Relaxed structures: BeH2

Films of BeH2 with (110) faces were cut to different thicknesses. Each has the bulk's composition, and bare surfaces. The in-plane lattice was held at the bulk's, and all atoms relaxed.

BeH2 (I-42d), relaxed in HSE06 (our DFT code):
{"group": "I-42d", "cell": {"a": 4.01, "c": 6.046}, "sites": [["Be", "4a", 0, 0, 0], ["H", "8d", 0.1681, 0.75, 0.125]]}

BeH2 (I-42d), relaxed in PBEsol+D3 (GPAW):
{"group": "I-42d", "cell": {"a": 3.805, "c": 5.797}, "sites": [["Be", "4a", 0, 0, 0], ["H", "8d", 0.2074, 0.75, 0.125]]}

BeH2 (I-42d), relaxed in r2SCAN+rVV10 (our DFT code):
{"group": "I-42d", "cell": {"a": 3.969, "c": 6.024}, "sites": [["Be", "4a", 0, 0, 0], ["H", "8d", 0.1745, 0.75, 0.125]]}

The (110) surface of BeH2 (I-42d), 5.6 Å film, relaxed in HSE06 (our DFT code):
12
Lattice="4.145 -0.0063 0 -0.2594 4.1369 0 0 0 17.5111" pbc="T T F"
H 3.302 2.463 6.223
H 1.649 0.696 6.865
Be 2.268 1.989 6.94
H 1.48 2.71 7.894
Be 1.731 4.095 8.038
H 3.3 0.436 8.336
H 1.227 0.439 9.175
Be 3.803 4.092 9.473
H 3.552 2.707 9.617
H 3.722 0.693 10.646
Be 0.195 1.992 10.571
H 1.23 2.467 11.288

The (110) surface of BeH2 (I-42d), 5.6 Å film, relaxed in PBEsol (Quantum ESPRESSO):
12
Lattice="4.0479 -0.0004 0 -0.2476 4.0403 0 0 0 17.5111" pbc="T T F"
H 3.373 2.483 6.54
H 1.58 0.657 6.829
Be 2.353 1.854 7.193
Be 1.609 3.963 8.03
H 1.429 2.562 8.064
H 3.081 0.599 8.385
H 1.057 0.6 9.126
H 3.453 2.562 9.448
Be 3.633 3.963 9.481
Be 0.329 1.854 10.318
H 3.604 0.657 10.682
H 1.349 2.483 10.971

The (110) surface of BeH2 (I-42d), 5.6 Å film, relaxed in r2SCAN (our DFT code):
12
Lattice="4.1438 -0.0127 0 -0.2657 4.1353 0 0 0 17.5111" pbc="T T F"
H 3.31 2.464 6.235
H 1.647 0.692 6.862
Be 2.27 1.981 6.941
H 1.479 2.703 7.893
Be 1.715 4.089 8.036
H 3.285 0.433 8.342
H 1.214 0.439 9.17
Be 3.787 4.082 9.475
H 3.551 2.697 9.618
H 3.719 0.686 10.649
Be 0.198 1.988 10.57
H 1.238 2.47 11.276

The (110) surface of BeH2 (I-42d), 5.6 Å film, relaxed in PBEsol+D3 (GPAW):
12
Lattice="3.9549 -0.0259 0 -0.2674 3.9459 0 0 0 17.5111" pbc="T T F"
H 3.299 2.452 6.512
H 1.502 0.605 6.812
Be 2.288 1.803 7.163
Be 1.531 3.854 8.031
H 1.377 2.458 8.083
H 3.042 0.575 8.336
H 1.065 0.588 9.176
H 3.355 2.445 9.428
Be 3.509 3.841 9.48
Be 0.311 1.815 10.348
H 3.479 0.592 10.699
H 1.321 2.465 10.999

The (110) surface of BeH2 (I-42d), 5.6 Å film, relaxed in r2SCAN+rVV10 (our DFT code):
12
Lattice="4.1167 -0.02 0 -0.2714 4.1078 0 0 0 17.5111" pbc="T T F"
H 3.296 2.454 6.248
H 1.626 0.674 6.857
Be 2.256 1.96 6.948
H 1.462 2.67 7.908
Be 1.691 4.056 8.038
H 3.264 0.439 8.336
H 1.206 0.449 9.175
Be 3.749 4.046 9.473
H 3.52 2.66 9.603
Be 0.197 1.97 10.563
H 3.685 0.664 10.654
H 1.238 2.464 11.263

The (110) surface of BeH2 (I-42d), 8.3 Å film, relaxed in HSE06 (our DFT code):
18
Lattice="4.145 -0.0063 0 -0.2594 4.1369 0 0 0 20.2896" pbc="T T F"
H 3.365 2.394 6.211
H 1.657 0.663 6.843
Be 2.333 1.932 6.94
H 1.572 2.669 7.902
Be 1.756 4.068 8.014
H 3.314 0.506 8.275
H 1.279 0.344 9.177
Be 4.061 0.069 9.435
H 3.525 2.832 9.674
H 3.654 0.764 10.615
Be 3.931 2.138 10.855
H 1.149 2.413 11.112
H 3.184 2.574 12.014
Be 1.885 1.999 12.276
H 1.702 0.6 12.388
Be 2.204 4.001 13.35
H 1.527 2.731 13.446
H 3.495 0.326 14.079

The (110) surface of BeH2 (I-42d), 8.3 Å film, relaxed in PBEsol (Quantum ESPRESSO):
18
Lattice="4.0479 -0.0004 0 -0.2476 4.0403 0 0 0 20.2896" pbc="T T F"
H 3.389 2.422 6.47
H 1.614 0.588 6.838
Be 2.39 1.796 7.159
Be 1.696 3.901 8.035
H 1.53 2.488 8.091
H 3.202 0.63 8.255
H 1.26 0.363 9.225
Be 3.931 0.144 9.447
H 3.335 2.818 9.652
H 3.459 0.797 10.638
Be 3.808 2.164 10.842
H 1.136 2.383 11.065
H 3.078 2.65 12.035
H 1.654 0.467 12.198
Be 1.819 1.88 12.254
Be 2.266 3.816 13.131
H 1.49 2.608 13.451
H 3.513 0.402 13.819

The (110) surface of BeH2 (I-42d), 8.3 Å film, relaxed in r2SCAN (our DFT code):
18
Lattice="4.1438 -0.0127 0 -0.2657 4.1353 0 0 0 20.2896" pbc="T T F"
H 3.373 2.398 6.228
H 1.658 0.656 6.843
Be 2.339 1.922 6.947
H 1.572 2.659 7.905
Be 1.743 4.058 8.014
H 3.304 0.506 8.278
H 1.273 0.339 9.177
Be 4.054 0.067 9.435
H 3.513 2.829 9.676
H 3.646 0.761 10.614
Be 3.921 2.134 10.855
H 1.14 2.407 11.113
H 3.171 2.573 12.012
Be 1.876 1.991 12.276
H 1.705 0.591 12.385
Be 2.206 3.99 13.343
H 1.525 2.724 13.447
H 3.506 0.331 14.062

The (110) surface of BeH2 (I-42d), 8.3 Å film, relaxed in PBEsol+D3 (GPAW):
18
Lattice="3.9549 -0.0259 0 -0.2674 3.9459 0 0 0 20.2896" pbc="T T F"
H 3.301 2.417 6.508
H 1.546 0.537 6.861
Be 2.314 1.752 7.182
H 1.446 2.383 8.145
Be 1.628 3.789 8.073
H 3.165 0.613 8.249
H 1.274 0.354 9.293
Be 3.848 0.111 9.464
H 3.216 2.691 9.625
H 3.35 0.718 10.665
Be 3.714 2.084 10.826
H 1.14 2.327 10.997
H 3.031 2.586 12.04
H 1.58 0.41 12.144
Be 1.762 1.816 12.216
Be 2.181 3.725 13.108
H 1.412 2.51 13.429
H 3.435 0.444 13.782

The (110) surface of BeH2 (I-42d), 8.3 Å film, relaxed in r2SCAN+rVV10 (our DFT code):
18
Lattice="4.1167 -0.02 0 -0.2714 4.1078 0 0 0 20.2896" pbc="T T F"
H 3.365 2.39 6.259
H 1.64 0.635 6.844
Be 2.334 1.894 6.972
H 1.557 2.618 7.935
Be 1.719 4.019 8.022
H 3.281 0.519 8.274
H 1.269 0.342 9.191
Be 4.021 0.068 9.438
H 3.467 2.804 9.669
H 3.603 0.75 10.62
Be 3.886 2.122 10.852
H 1.134 2.395 11.099
H 3.145 2.572 12.015
Be 1.855 1.965 12.267
H 1.693 0.564 12.355
Be 2.198 3.948 13.318
H 1.504 2.689 13.446
H 3.5 0.337 14.03

The (110) surface of BeH2 (I-42d), 11.1 Å film, relaxed in HSE06 (our DFT code):
24
Lattice="4.145 -0.0063 0 -0.2594 4.1369 0 0 0 23.0681" pbc="T T F"
H 3.412 2.354 6.2
H 1.684 0.631 6.81
Be 2.378 1.891 6.925
H 1.613 2.634 7.88
Be 1.777 4.036 7.982
H 3.323 0.507 8.254
H 1.295 0.305 9.141
Be 4.076 0.058 9.409
H 3.5 2.83 9.656
H 3.713 0.756 10.597
Be 3.936 2.141 10.829
H 1.156 2.491 11.05
H 3.229 2.488 12.018
Be 1.864 2.144 12.239
H 1.64 0.759 12.471
H 1.428 2.833 13.412
Be 2.003 0.062 13.66
H 3.367 0.302 13.927
H 1.25 0.51 14.814
Be 3.85 4.033 15.086
H 3.686 2.631 15.188
Be 0.306 1.894 16.143
H 3.756 0.627 16.258
H 1.34 2.358 16.869

The (110) surface of BeH2 (I-42d), 11.1 Å film, relaxed in PBEsol (Quantum ESPRESSO):
24
Lattice="4.0479 -0.0004 0 -0.2476 4.0403 0 0 0 23.0681" pbc="T T F"
H 3.429 2.39 6.48
H 1.658 0.547 6.826
Be 2.43 1.754 7.161
Be 1.729 3.855 8.024
H 1.561 2.442 8.085
H 3.225 0.603 8.266
H 1.287 0.312 9.207
Be 3.962 0.104 9.449
H 3.326 2.784 9.653
H 3.564 0.75 10.665
Be 3.821 2.145 10.845
H 1.152 2.512 10.991
H 3.176 2.512 12.077
Be 1.797 2.145 12.223
H 1.54 0.75 12.403
H 1.302 2.784 13.415
Be 1.938 0.104 13.619
H 3.311 0.311 13.861
H 1.201 0.603 14.803
H 3.585 2.442 14.984
Be 3.753 3.855 15.044
Be 0.406 1.754 15.907
H 3.682 0.547 16.242
H 1.405 2.391 16.588

The (110) surface of BeH2 (I-42d), 11.1 Å film, relaxed in r2SCAN (our DFT code):
24
Lattice="4.1438 -0.0127 0 -0.2657 4.1353 0 0 0 23.0681" pbc="T T F"
H 3.423 2.359 6.218
H 1.687 0.624 6.806
Be 2.387 1.881 6.931
H 1.613 2.624 7.881
Be 1.765 4.026 7.98
H 3.312 0.506 8.256
H 1.288 0.302 9.138
Be 4.069 0.055 9.408
H 3.493 2.824 9.657
H 3.704 0.75 10.597
Be 3.929 2.135 10.829
H 1.152 2.488 11.048
H 3.224 2.482 12.02
Be 1.858 2.141 12.239
H 1.632 0.757 12.471
H 1.421 2.831 13.411
Be 1.997 0.061 13.66
H 3.36 0.296 13.931
H 1.241 0.513 14.812
Be 3.836 4.02 15.088
H 3.685 2.617 15.187
Be 0.315 1.887 16.137
H 3.759 0.618 16.262
H 1.351 2.365 16.85

The (110) surface of BeH2 (I-42d), 11.1 Å film, relaxed in PBEsol+D3 (GPAW):
24
Lattice="3.9549 -0.0259 0 -0.2674 3.9459 0 0 0 23.0681" pbc="T T F"
H 3.34 2.388 6.545
H 1.582 0.507 6.88
Be 2.35 1.719 7.212
Be 1.653 3.756 8.095
H 1.474 2.35 8.169
H 3.183 0.588 8.291
H 1.292 0.325 9.304
Be 3.872 0.07 9.496
H 3.225 2.65 9.655
H 3.443 0.661 10.727
Be 3.732 2.054 10.861
H 1.157 2.453 10.959
H 3.134 2.44 12.109
Be 1.754 2.067 12.207
H 1.465 0.674 12.341
H 1.248 2.663 13.414
Be 1.895 0.083 13.572
H 3.27 0.312 13.764
H 1.205 0.601 14.777
H 3.452 2.337 14.899
Be 3.63 3.743 14.973
Be 0.372 1.732 15.856
H 3.559 0.494 16.188
H 1.363 2.401 16.523

The (110) surface of BeH2 (I-42d), 11.1 Å film, relaxed in r2SCAN+rVV10 (our DFT code):
24
Lattice="4.1167 -0.02 0 -0.2714 4.1078 0 0 0 23.0681" pbc="T T F"
H 3.406 2.359 6.258
H 1.669 0.605 6.822
Be 2.374 1.857 6.966
H 1.591 2.586 7.922
Be 1.742 3.988 8.001
H 3.293 0.511 8.266
H 1.287 0.307 9.165
Be 4.04 0.05 9.424
H 3.454 2.791 9.659
H 3.666 0.73 10.618
Be 3.901 2.115 10.835
H 1.153 2.48 11.035
H 3.211 2.47 12.033
Be 1.843 2.125 12.233
H 1.608 0.74 12.45
H 1.396 2.801 13.409
Be 1.982 0.06 13.645
H 3.345 0.297 13.903
H 1.235 0.521 14.802
H 3.65 2.576 15.146
Be 3.8 3.978 15.067
Be 0.316 1.867 16.102
H 3.727 0.595 16.246
H 1.348 2.369 16.81

The (110) surface of BeH2 (I-42d), 13.9 Å film, relaxed in HSE06 (our DFT code):
30
Lattice="4.145 -0.0063 0 -0.2594 4.1369 0 0 0 25.8466" pbc="T T F"
H 3.433 2.336 6.172
H 1.703 0.612 6.781
Be 2.399 1.871 6.897
H 1.634 2.615 7.852
Be 1.797 4.017 7.953
H 3.34 0.492 8.227
H 1.313 0.284 9.112
Be 4.094 0.041 9.38
H 3.511 2.815 9.63
H 3.738 0.739 10.569
Be 3.95 2.126 10.802
H 1.164 2.498 11.03
H 3.24 2.458 11.991
Be 1.871 2.135 12.215
H 1.607 0.755 12.447
H 1.477 2.823 13.4
Be 2.001 0.067 13.631
H 3.369 0.39 13.856
H 1.293 0.43 14.816
Be 4.08 0.058 15.045
H 3.609 2.808 15.277
H 3.641 0.746 16.217
Be 3.964 2.11 16.467
H 1.184 2.352 16.734
H 3.211 2.56 17.62
Be 1.926 1.948 17.894
H 1.763 0.546 17.995
Be 2.269 3.94 18.949
H 1.573 2.68 19.065
H 3.562 0.267 19.674

The (110) surface of BeH2 (I-42d), 13.9 Å film, relaxed in PBEsol (Quantum ESPRESSO):
30
Lattice="4.0479 -0.0004 0 -0.2476 4.0403 0 0 0 25.8466" pbc="T T F"
H 3.456 2.368 6.479
H 1.688 0.52 6.817
Be 2.458 1.726 7.156
Be 1.757 3.826 8.014
H 1.585 2.413 8.076
H 3.251 0.579 8.259
H 1.313 0.28 9.198
Be 3.988 0.077 9.441
H 3.34 2.761 9.648
H 3.598 0.724 10.659
Be 3.836 2.123 10.84
H 1.157 2.52 11.004
H 3.186 2.474 12.07
Be 1.803 2.125 12.228
H 1.504 0.732 12.398
H 1.38 2.752 13.448
Be 1.927 0.104 13.619
H 3.31 0.453 13.776
H 1.281 0.5 14.842
Be 3.959 0.102 15.007
H 3.474 2.745 15.188
H 3.464 0.741 16.199
Be 3.864 2.098 16.406
H 1.189 2.301 16.649
H 3.127 2.599 17.587
H 1.709 0.393 17.77
Be 1.881 1.806 17.832
Be 2.334 3.746 18.69
H 1.564 2.54 19.03
H 3.579 0.348 19.368

The (110) surface of BeH2 (I-42d), 13.9 Å film, relaxed in r2SCAN (our DFT code):
30
Lattice="4.1438 -0.0127 0 -0.2657 4.1353 0 0 0 25.8466" pbc="T T F"
H 3.437 2.346 6.189
H 1.706 0.607 6.781
Be 2.402 1.864 6.905
H 1.629 2.606 7.855
Be 1.784 4.008 7.954
H 3.333 0.488 8.23
H 1.308 0.283 9.112
Be 4.089 0.037 9.382
H 3.507 2.808 9.632
H 3.728 0.733 10.571
Be 3.945 2.119 10.803
H 1.161 2.491 11.03
H 3.237 2.454 11.992
Be 1.868 2.13 12.216
H 1.606 0.749 12.447
H 1.473 2.816 13.4
Be 2.001 0.062 13.631
H 3.369 0.387 13.854
H 1.294 0.423 14.817
Be 4.078 0.051 15.043
H 3.595 2.8 15.275
H 3.64 0.74 16.215
Be 3.956 2.104 16.464
H 1.175 2.351 16.734
H 3.2 2.555 17.617
Be 1.917 1.941 17.893
H 1.762 0.539 17.991
Be 2.27 3.932 18.942
H 1.573 2.675 19.065
H 3.57 0.278 19.657

The (110) surface of BeH2 (I-42d), 13.9 Å film, relaxed in PBEsol+D3 (GPAW):
30
Lattice="3.9549 -0.0259 0 -0.2674 3.9459 0 0 0 25.8466" pbc="T T F"
H 3.357 2.372 6.578
H 1.602 0.487 6.911
Be 2.369 1.7 7.244
Be 1.673 3.735 8.125
H 1.491 2.329 8.2
H 3.203 0.568 8.323
H 1.313 0.303 9.335
Be 3.892 0.05 9.527
H 3.242 2.631 9.685
H 3.463 0.642 10.758
Be 3.747 2.035 10.891
H 1.167 2.448 11.004
H 3.146 2.421 12.134
Be 1.769 2.04 12.244
H 1.456 0.647 12.369
H 1.322 2.62 13.478
Be 1.902 0.067 13.603
H 3.28 0.448 13.713
H 1.3 0.475 14.843
Be 3.881 0.062 14.955
H 3.329 2.615 15.088
H 3.375 0.658 16.162
Be 3.759 2.023 16.319
H 1.179 2.276 16.511
H 3.069 2.541 17.524
H 1.625 0.356 17.647
Be 1.807 1.762 17.722
Be 2.235 3.673 18.602
H 1.469 2.46 18.936
H 3.49 0.399 19.268

The (110) surface of BeH2 (I-42d), 13.9 Å film, relaxed in r2SCAN+rVV10 (our DFT code):
30
Lattice="4.1167 -0.02 0 -0.2714 4.1078 0 0 0 25.8466" pbc="T T F"
H 3.423 2.343 6.239
H 1.687 0.588 6.804
Be 2.391 1.841 6.948
H 1.609 2.568 7.904
Be 1.761 3.971 7.983
H 3.312 0.494 8.248
H 1.306 0.288 9.148
Be 4.059 0.033 9.406
H 3.468 2.775 9.643
H 3.688 0.713 10.601
Be 3.916 2.1 10.819
H 1.162 2.481 11.028
H 3.223 2.444 12.015
Be 1.853 2.111 12.221
H 1.585 0.729 12.435
H 1.449 2.782 13.412
Be 1.989 0.058 13.626
H 3.359 0.39 13.831
H 1.297 0.427 14.819
Be 4.051 0.046 15.028
H 3.553 2.767 15.245
H 3.603 0.721 16.204
Be 3.923 2.087 16.441
H 1.17 2.342 16.699
H 3.176 2.548 17.598
H 1.745 0.514 17.943
Be 1.896 1.917 17.863
Be 2.256 3.895 18.899
H 1.551 2.642 19.042
H 3.559 0.289 19.608
